Crystal record: Ru2RhCo2Al5 (Pm)

Ru2RhCo2Al5 was derived from Ru3Ni2Al5 (P2/m; itself made from RuAl by substitution) by replacing Ni by Co, then replacing 33.3% of the Ru by Rh in an ordered pattern.

How was it computed?
The geometry is from r2SCAN (VASP, 450 eV cutoff) under symmetry constraints. Single-point runs followed with the hybrid HSE06 (VASP). Values from PBEsol (VASP) follow a separate relaxation.

Computing times, on virtual CPUs of a shared Intel Xeon server
Method | k-points | One run
r2SCAN (VASP) | 5×11×5 | not given
r2SCAN (GPAW) | 5×11×5 | 5.3 min on 8 CPUs
PBEsol (VASP) | 5×11×5 | not given
v2-sregTM (VASP) | 5×11×5 | not given
revTPSS (VASP) | 5×11×5 | not given
HSE06 (VASP) | 6×12×6 | not given
One run is the wall time to compute the 10-atom cell from scratch, at fixed geometry with those k-points, plus any analysis of its bands, orbitals and charges, which differs between methods. HSE06 (VASP) takes its exact exchange from every second k-point along each axis.

The properties listed below are for a state with no moment on Co. HSE06 tends to make a metal's bands too wide and its moments too large, so a GGA is often nearer to measurement. The density of states is a broadened average over interpolated bands, and can be 20% or more from the value at the Fermi level itself.

Where are the atoms?
The crystal is monoclinic (Pm). Its primitive cell in extended XYZ format, in Å:
10
Lattice="6.5236 0 -0.0109 0 2.9475 0 -0.011 0 6.5063" pbc="T T T"
Al -0.006 0 6.481
Al 1.34 0 2.584
Al 2.614 0 5.228
Al 3.861 0 1.254
Al 5.198 0 3.959
Co 1.965 1.474 0.632
Co 4.524 1.474 5.888
Rh 5.886 1.474 1.89
Ru 0.629 1.474 4.576
Ru 3.285 1.474 3.242

What does the calculation predict?
Property | r2SCAN | HSE06 | PBEsol
Formation energy (eV/atom) | −0.768 | n/a | −0.734
Volume per atom (Å³) | 12.51 | n/a | 12.46
Density of states within 0.4 eV of E_F (states/eV per atom) | 0.41 | 0.20 | 0.52

It has no band gap in r2SCAN, and the states at the Fermi level are mainly Ru d and Co d. It has none in HSE06 either.

What is known of its stability?
At 0 K, the machine-learned potential PET-OMat-S finds no imaginary vibration in a supercell of 20 atoms. Its r2SCAN energy of mixing from Ru3Co2Al5 and Rh3Co2Al5 in the P2/m structure is −23 meV/atom.